Trigonal Zr2Pt3S2Se8 from first principles

The starting structure is that of PtSe2 (P-3m1), with 1/5 of the Se replaced by S and 2/5 of the Pt replaced by Zr in one ordered arrangement.

We optimised the atoms and lattice with plane-wave PBE+D3(BJ) in VASP, keeping the symmetry.

Computing times, on virtual CPUs of a shared server
Method | k-points | One run
PBE+D3(BJ) (VASP) | 10×10×1 | 4.4 min on 2 CPUs
One run is the wall time to compute the 15-atom cell from scratch, at fixed geometry with those k-points, plus any analysis of its bands, orbitals and charges, which differs between methods.

The density of states is a broadened average over interpolated bands, and can be 20% or more from the value at the Fermi level itself. The formation energy's elemental references include the S8 molecule. The k-mesh alone can make changes of about 3% in the density of states, so its trend here is hardly resolved.

data_Zr2Pt3S2Se8
_symmetry_space_group_name_H-M 'P-3m1'
_symmetry_Int_Tables_number 164
_cell_length_a 3.718
_cell_length_b 3.718
_cell_length_c 26.896
_cell_angle_alpha 90
_cell_angle_beta 90
_cell_angle_gamma 120
loop_
_atom_site_label
_atom_site_fract_x
_atom_site_fract_y
_atom_site_fract_z
S1 0.6667 0.3333 0.1491
Se1 0.3333 0.6667 0.0486
Se2 0.6667 0.3333 0.36
Se3 0.3333 0.6667 0.2623
Se4 0.3333 0.6667 0.4571
Zr1 0 0 0.2011
Pt1 0 0 0
Pt2 0 0 0.4089

Property | PBE+D3(BJ)
Formation energy (eV/atom) | −0.820
Volume per atom (Å³) | 21.46
Density of states within 0.4 eV of E_F (states/eV per atom) | 0.19

It has no band gap in PBE+D3(BJ), and the states at the Fermi level are mainly Se p and Zr d. The tight-binding model GFN1-xTB disagrees on the density of states within 0.4 eV of E_F, giving 0.54 states/eV per atom.